Relaxed structures: Cu2CdSiSe3Te

In Cu2CdSiSe3Te, every Cu atom was replaced by Li or Au. Each began in the structure of Cu2CdSiSe3Te, and the atoms and the lattice relaxed within its symmetry.

Cu2CdSiSe3Te (Cm), relaxed in PBEsol (GPAW):
{"group": "Cm", "cell": {"a": 8.215, "b": 8.17, "c": 6.845, "beta": 125.92}, "sites": [["Cd", "2a", 0.0057, 0.5, 0.522], ["Cu", "4b", 0.4982, 0.2628, 0.0005], ["Se", "2a", 0.1093, 0, 0.2533], ["Se", "4b", 0.1416, 0.2246, 0.779], ["Si", "2a", 0.0224, 0, 0.5202], ["Te", "2a", 0.1439, 0.5, 0.2374]]}

Cu2CdSiSe3Te (Cm), relaxed in r2SCAN (VASP):
{"group": "Cm", "cell": {"a": 8.29, "b": 8.244, "c": 6.882, "beta": 126.05}, "sites": [["Cd", "2a", 0.0048, 0.5, 0.5224], ["Cu", "4b", 0.4991, 0.263, 0.0003], ["Se", "2a", 0.1073, 0, 0.2557], ["Se", "4b", 0.1411, 0.2218, 0.7764], ["Si", "2a", 0.0222, 0, 0.5205], ["Te", "2a", 0.1463, 0.5, 0.2396]]}

Cu2CdSiSe3Te (Cm), relaxed in PBEsol+U (VASP):
{"group": "Cm", "cell": {"a": 8.23, "b": 8.159, "c": 6.855, "beta": 125.89}, "sites": [["Cd", "2a", 0.0061, 0.5, 0.5216], ["Cu", "4b", 0.4975, 0.2642, 0.9995], ["Se", "2a", 0.1093, 0, 0.2561], ["Se", "4b", 0.1413, 0.2229, 0.7788], ["Si", "2a", 0.0223, 0, 0.5204], ["Te", "2a", 0.1456, 0.5, 0.237]]}

Cu2CdSiSe3Te (Cm), relaxed in MS2 (VASP):
{"group": "Cm", "cell": {"a": 8.249, "b": 8.2, "c": 6.834, "beta": 126.14}, "sites": [["Cd", "2a", 0.0042, 0.5, 0.5219], ["Cu", "4b", 0.0001, 0.2393, 0.0009], ["Se", "2a", 0.1057, 0, 0.253], ["Se", "4b", 0.1422, 0.222, 0.7784], ["Si", "2a", 0.0217, 0, 0.5203], ["Te", "2a", 0.1448, 0.5, 0.238]]}

Li2CdSiSe3Te (Cm), relaxed in PBEsol+U (VASP):
{"group": "Cm", "cell": {"a": 8.323, "b": 8.154, "c": 7.112, "beta": 124.4}, "sites": [["Cd", "2a", 0.0097, 0.5, 0.5183], ["Li", "4b", 0.4924, 0.2719, 0.9967], ["Se", "2a", 0.1235, 0, 0.2827], ["Se", "4b", 0.1312, 0.2212, 0.7634], ["Si", "2a", 0.0225, 0, 0.5214], ["Te", "2a", 0.158, 0.5, 0.249]]}

Li2CdSiSe3Te (Cm), relaxed in MS2 (VASP):
{"group": "Cm", "cell": {"a": 8.356, "b": 8.216, "c": 7.129, "beta": 124.72}, "sites": [["Cd", "2a", 0.0076, 0.5, 0.5178], ["Li", "4b", 0.4948, 0.2705, 0.9971], ["Se", "2a", 0.1194, 0, 0.2813], ["Se", "4b", 0.1319, 0.2196, 0.7622], ["Si", "2a", 0.0222, 0, 0.5219], ["Te", "2a", 0.1582, 0.5, 0.2521]]}

Au2CdSiSe3Te (Cm), unstable to distortion according to a learned potential, relaxed in PBEsol (GPAW):
{"group": "Cm", "cell": {"a": 8.516, "b": 8.363, "c": 7.08, "beta": 125.2}, "sites": [["Au", "4b", 0.4667, 0.268, 0.0138], ["Cd", "2a", 0.0454, 0.5, 0.5211], ["Se", "2a", 0.1512, 0, 0.2901], ["Se", "4b", 0.1121, 0.2236, 0.751], ["Si", "2a", 0.0358, 0, 0.5159], ["Te", "2a", 0.1709, 0.5, 0.2352]]}

Au2CdSiSe3Te (Cm), unstable to distortion according to a learned potential, relaxed in r2SCAN (VASP):
{"group": "Cm", "cell": {"a": 8.634, "b": 8.355, "c": 7.238, "beta": 125.81}, "sites": [["Au", "4b", 0.0457, 0.228, 0.9723], ["Cd", "2a", 0.4406, 0, 0.4823], ["Se", "2a", 0.3438, 0.5, 0.7043], ["Se", "4b", 0.3904, 0.2785, 0.2596], ["Si", "2a", 0.4597, 0.5, 0.487], ["Te", "2a", 0.3228, 0, 0.7707]]}

Au2CdSiSe3Te (Cm), unstable to distortion according to a learned potential, relaxed in PBEsol+U (VASP):
{"group": "Cm", "cell": {"a": 8.537, "b": 8.363, "c": 7.054, "beta": 125.48}, "sites": [["Au", "4b", 0.4628, 0.2708, 0.0159], ["Cd", "2a", 0.0518, 0.5, 0.5226], ["Se", "2a", 0.1535, 0, 0.2905], ["Se", "4b", 0.1112, 0.2227, 0.7516], ["Si", "2a", 0.0365, 0, 0.5146], ["Te", "2a", 0.1712, 0.5, 0.229]]}
